Relaxed structures: InTe

In InTe, every In atom was replaced by Al, Zn, Ga or Bi. Each began in the structure of InTe, and the atoms and the lattice relaxed within its symmetry.

AlTe (Fm-3m), relaxed in TM (VASP):
{"group": "Fm-3m", "cell": {"a": 5.753}, "sites": [["Al", "4a", 0, 0, 0], ["Te", "4b", 0, 0, 0.5]]}

AlTe (Fm-3m), relaxed in r2SCAN+SOC (our DFT code):
{"group": "Fm-3m", "cell": {"a": 5.848}, "sites": [["Al", "4a", 0, 0, 0], ["Te", "4b", 0, 0, 0.5]]}

ZnTe (Fm-3m), unstable to distortion according to a learned potential, relaxed in TM (VASP):
{"group": "Fm-3m", "cell": {"a": 5.632}, "sites": [["Te", "4b", 0, 0, 0.5], ["Zn", "4a", 0, 0, 0]]}

ZnTe (Fm-3m), unstable to distortion according to a learned potential, relaxed in r2SCAN+SOC (our DFT code):
{"group": "Fm-3m", "cell": {"a": 5.732}, "sites": [["Te", "4b", 0, 0, 0.5], ["Zn", "4a", 0, 0, 0]]}

GaTe (Fm-3m), relaxed in TM (VASP):
{"group": "Fm-3m", "cell": {"a": 5.779}, "sites": [["Ga", "4a", 0, 0, 0], ["Te", "4b", 0, 0, 0.5]]}

BiTe (Fm-3m), relaxed in LDA (VASP):
{"group": "Fm-3m", "cell": {"a": 6.36}, "sites": [["Bi", "4a", 0, 0, 0], ["Te", "4b", 0, 0, 0.5]]}

BiTe (Fm-3m), relaxed in TM (VASP):
{"group": "Fm-3m", "cell": {"a": 6.4}, "sites": [["Bi", "4a", 0, 0, 0], ["Te", "4b", 0, 0, 0.5]]}

BiTe (Fm-3m), relaxed in r2SCAN+SOC (our DFT code):
{"group": "Fm-3m", "cell": {"a": 6.534}, "sites": [["Bi", "4a", 0, 0, 0], ["Te", "4b", 0, 0, 0.5]]}

BiTe (Fm-3m), held on the lattice of InTe, relaxed in TM (VASP):
{"group": "Fm-3m", "cell": {"a": 6.149}, "sites": [["Bi", "4a", 0, 0, 0], ["Te", "4b", 0, 0, 0.5]]}

BiTe (Fm-3m), held on the lattice of InTe, relaxed in r2SCAN+SOC (our DFT code):
{"group": "Fm-3m", "cell": {"a": 6.233}, "sites": [["Bi", "4a", 0, 0, 0], ["Te", "4b", 0, 0, 0.5]]}

BiTe (Fm-3m), held on the lattice of InTe, relaxed in HSE06 (our DFT code):
{"group": "Fm-3m", "cell": {"a": 6.223}, "sites": [["Bi", "4a", 0, 0, 0], ["Te", "4b", 0, 0, 0.5]]}
